Relaxed structures: MgAgSe2O6

One point defect at a time was put into MgAgSe2O6: Ag-on-Se antisite; O interstitial. The perfect cell has 30 atoms. Its lattice was held, and the atoms relaxed.

MgAgSe2O6 (C2/m), relaxed in LDA (CP2K):
{"group": "C2/m", "cell": {"a": 7.977, "b": 5.429, "c": 6.495, "beta": 93.43}, "sites": [["Ag", "2a", 0, 0, 0], ["Mg", "2c", 0, 0, 0.5], ["O", "4i", 0.2464, 0.5, 0.4623], ["O", "8j", 0.0058, 0.2535, 0.247], ["Se", "4i", 0.1491, 0.5, 0.2302]]}

A neutral O interstitial in MgAgSe2O6 (C2/m), 30-atom cell, relaxed in r2SCAN (our DFT code):
31
Lattice="3.7038 2.7214 6.4617 -8.337 0 0.0024 -0.4647 -5.4427 6.4629" pbc="T T T"
Se -2.982 0.018 1.408
O -8.375 -1.407 1.685
O -2.229 0.019 2.861
Mg -0.253 0.068 3.222
O -2.356 -2.701 3.528
O -6.608 -0.011 3.496
O -4.68 -1.345 4.7
O -4.719 1.326 4.743
O -0.447 -4.017 4.785
O -0.46 -1.386 4.834
O -0.474 1.408 4.843
Se -5.779 -0.028 4.915
Se -1.589 -2.724 4.975
Ag -4.585 -2.698 6.378
Ag -0.451 0.006 6.419
Ag -4.615 2.692 6.41
O -2.894 0.021 6.637
Se 0.712 -2.742 7.862
O -4.586 -4.125 8.015
O -0.439 -4.027 8.032
O -0.387 -1.385 8.002
O -0.385 1.391 8.01
O -4.647 -1.338 8.118
Se -3.63 -0.001 8.08
O 1.477 -2.723 9.308
O -2.655 -0.022 9.366
Mg -0.631 -0.006 9.621
Mg -4.872 -2.779 9.669
O -2.868 -2.742 10.01
O -0.911 -1.424 11.218
Se -2.069 -2.696 11.44

A neutral O interstitial in MgAgSe2O6 (C2/m), 30-atom cell, relaxed in PBEsol (our DFT code):
31
Lattice="3.6975 2.7192 6.4661 -8.3254 0 0.004 -0.4652 -5.4383 6.4681" pbc="T T T"
Se -2.97 0.019 1.396
O -2.229 0.024 2.866
Mg -0.25 0.072 3.223
O -2.348 -2.697 3.534
O -6.589 -0.012 3.491
O -4.68 -1.36 4.732
O -0.445 -4.025 4.812
O -0.439 -1.38 4.844
O -4.719 1.337 4.778
Se -5.79 -0.031 4.937
O -0.453 1.405 4.856
Se -1.589 -2.713 4.997
Ag -4.594 -2.701 6.389
Ag -0.44 0.006 6.421
Ag -4.625 2.695 6.419
O -2.872 0.017 6.618
Se 0.718 -2.739 7.853
O -4.585 -4.109 8.007
O -0.445 -4.035 8.019
O -0.391 -1.379 7.997
O -0.388 1.385 8.005
O -4.656 -1.346 8.1
Se -3.621 -0.002 8.064
O -4.677 1.324 8.124
O 1.469 -2.725 9.317
O -2.663 -0.024 9.376
Mg -0.631 -0.007 9.63
Mg -4.868 -2.78 9.684
O -2.864 -2.741 10.025
O -0.91 -1.411 11.25
Se -2.072 -2.7 11.469

A neutral O interstitial in MgAgSe2O6 (C2/m), 30-atom cell, relaxed in r2SCAN+D3(BJ) (our DFT code):
31
Lattice="3.642 2.7206 6.4363 -8.1878 0 -0.0033 -0.4519 -5.4411 6.4346" pbc="T T T"
Se -2.937 0.022 1.418
O -8.27 -1.405 1.676
O -2.225 0.023 2.892
Mg -0.247 0.071 3.208
O -6.454 -0.013 3.431
O -2.276 -2.7 3.477
O -4.562 -1.349 4.671
O -4.6 1.325 4.717
O -0.402 -4.015 4.769
O -0.409 -1.385 4.813
O -0.423 1.41 4.823
Se -1.541 -2.721 4.941
Se -5.659 -0.03 4.869
Ag -4.5 -2.694 6.348
Ag -0.417 0.007 6.389
Ag -4.53 2.688 6.381
O -2.853 0.02 6.613
Se 0.697 -2.746 7.846
O -4.532 -4.124 7.976
O -0.461 -4.024 7.996
O -0.398 -1.386 7.961
O -0.397 1.391 7.971
O -4.605 -1.338 8.082
Se -3.591 -0.001 8.053
O 1.42 -2.725 9.313
O -2.631 -0.024 9.35
Mg -4.779 -2.777 9.626
Mg -0.611 -0.01 9.574
O -2.774 -2.739 9.928
O -0.854 -1.422 11.171
Se -2.009 -2.695 11.376

A neutral O interstitial in MgAgSe2O6 (C2/m), 30-atom cell, relaxed in LDA (CP2K):
31
Lattice="3.5723 2.7144 6.4986 -7.9769 0 -0.0343 -0.4161 -5.4288 6.4815" pbc="T T T"
Se -2.852 0.024 1.435
O -0.139 -1.37 1.655
O -2.22 0.033 2.964
Mg -0.226 0.084 3.234
O -2.138 -2.701 3.441
O -6.206 -0.013 3.383
O -4.382 -1.384 4.721
O -0.33 -4.037 4.841
O -0.315 -1.365 4.849
O -4.422 1.351 4.779
Se -5.496 -0.037 4.883
O -0.326 1.401 4.872
Se -1.48 -2.705 4.96
Ag -4.371 -2.689 6.388
Ag -0.367 0.007 6.428
Ag -4.409 2.686 6.418
O -2.74 0.014 6.641
Se 0.715 -2.743 7.919
O -4.431 -4.082 7.996
O -0.466 -4.049 8.026
O -0.398 -1.371 7.999
O -0.397 1.371 8.014
O -4.527 -1.359 8.096
Se -3.494 0 8.087
O 1.357 -2.73 9.443
O -2.593 -0.023 9.447
Mg -0.558 -0.02 9.631
Mg -4.617 -2.778 9.686
O -2.605 -2.726 9.946
O -0.746 -1.384 11.288
Se -1.913 -2.691 11.45
